Relaxed structures: InGaP2

In InGaP2, every Ga atom was replaced by B or Al. Each began in the structure of InGaP2, and the atoms and the lattice relaxed within its symmetry.

InGaP2 (R3m), relaxed in PBEsol (VASP):
{"group": "R3m", "cell": {"a": 3.999, "c": 19.681}, "sites": [["Ga", "3a", 0, 0, 0.0001], ["In", "3a", 0, 0, 0.5007], ["P", "3a", 0, 0, 0.1194], ["P", "3a", 0, 0, 0.6299]]}

InAlP2 (R3m), held on the lattice of InGaP2, relaxed in PBEsol (VASP):
{"group": "R3m", "cell": {"a": 3.999, "c": 19.678}, "sites": [["Al", "3a", 0, 0, 0.9997], ["In", "3a", 0, 0, 0.5008], ["P", "3a", 0, 0, 0.1193], ["P", "3a", 0, 0, 0.6301]]}

InAlP2 (R3m), held on the lattice of InGaP2, relaxed in PBE (ABINIT):
{"group": "R3m", "cell": {"a": 4.055, "c": 19.934}, "sites": [["Al", "3a", 0, 0, 0.0001], ["In", "3a", 0, 0, 0.4994], ["P", "3a", 0, 0, 0.3696], ["P", "3a", 0, 0, 0.8809]]}
